Relaxed structures: Cu2HgSiSTe3

In Cu2HgSiSTe3, every Cu atom was replaced by Li, Ag or Au. Each began in the structure of Cu2HgSiSTe3, and the atoms and the lattice relaxed within its symmetry.

Cu2HgSiSTe3 (Cm), relaxed in PBE0-1/3 (VASP):
{"group": "Cm", "cell": {"a": 8.397, "b": 8.493, "c": 7.055, "beta": 125.53}, "sites": [["Cu", "4b", 0.005, 0.2224, 0.9996], ["Hg", "2a", 0.4948, 0, 0.5182], ["S", "2a", 0.4009, 0.5, 0.7669], ["Si", "2a", 0.4959, 0.5, 0.5445], ["Te", "2a", 0.3654, 0, 0.8077], ["Te", "4b", 0.379, 0.2754, 0.2607]]}

Li2HgSiSTe3 (Cm), relaxed in HSE06 (VASP):
{"group": "Cm", "cell": {"a": 8.511, "b": 8.642, "c": 7.318, "beta": 124.33}, "sites": [["Hg", "2a", 0.4748, 0, 0.5102], ["Li", "4b", 0.0078, 0.2161, 0.9947], ["S", "2a", 0.3917, 0.5, 0.7465], ["Si", "2a", 0.4986, 0.5, 0.548], ["Te", "2a", 0.3588, 0, 0.8055], ["Te", "4b", 0.3928, 0.2786, 0.279]]}

Li2HgSiSTe3 (Cm), relaxed in PBE0-1/3 (VASP):
{"group": "Cm", "cell": {"a": 8.412, "b": 8.606, "c": 7.298, "beta": 123.98}, "sites": [["Hg", "2a", 0.4833, 0, 0.5146], ["Li", "4b", 0.006, 0.2162, 0.9944], ["S", "2a", 0.3899, 0.5, 0.7457], ["Si", "2a", 0.4976, 0.5, 0.5457], ["Te", "2a", 0.3585, 0, 0.8034], ["Te", "4b", 0.3918, 0.2779, 0.2798]]}

Ag2HgSiSTe3 (Cm), relaxed in PBE0-1/3 (VASP):
{"group": "Cm", "cell": {"a": 9.074, "b": 8.631, "c": 7.439, "beta": 125.91}, "sites": [["Ag", "4b", 0.4715, 0.2776, 0.9891], ["Hg", "2a", 0.0758, 0.5, 0.5132], ["S", "2a", 0.1047, 0, 0.2641], ["Si", "2a", 0.4997, 0.5, 0.4475], ["Te", "2a", 0.1545, 0.5, 0.205], ["Te", "4b", 0.0986, 0.2232, 0.7171]]}

Au2HgSiSTe3 (Cm), relaxed in HSE06 (VASP):
{"group": "Cm", "cell": {"a": 9.1, "b": 8.634, "c": 7.339, "beta": 127.09}, "sites": [["Au", "4b", 0.4579, 0.2757, 0.0024], ["Hg", "2a", 0.0877, 0.5, 0.5118], ["S", "2a", 0.1144, 0, 0.256], ["Si", "2a", 0.0083, 0, 0.444], ["Te", "2a", 0.1547, 0.5, 0.1885], ["Te", "4b", 0.097, 0.2251, 0.7185]]}

Au2HgSiSTe3 (Cm), relaxed in PBE0-1/3 (VASP):
{"group": "Cm", "cell": {"a": 9.046, "b": 8.599, "c": 7.322, "beta": 126.99}, "sites": [["Au", "4b", 0.4579, 0.2762, 0.0023], ["Hg", "2a", 0.0869, 0.5, 0.5108], ["S", "2a", 0.1157, 0, 0.2581], ["Si", "2a", 0.0087, 0, 0.4451], ["Te", "2a", 0.1557, 0.5, 0.19], ["Te", "4b", 0.0961, 0.2255, 0.7169]]}
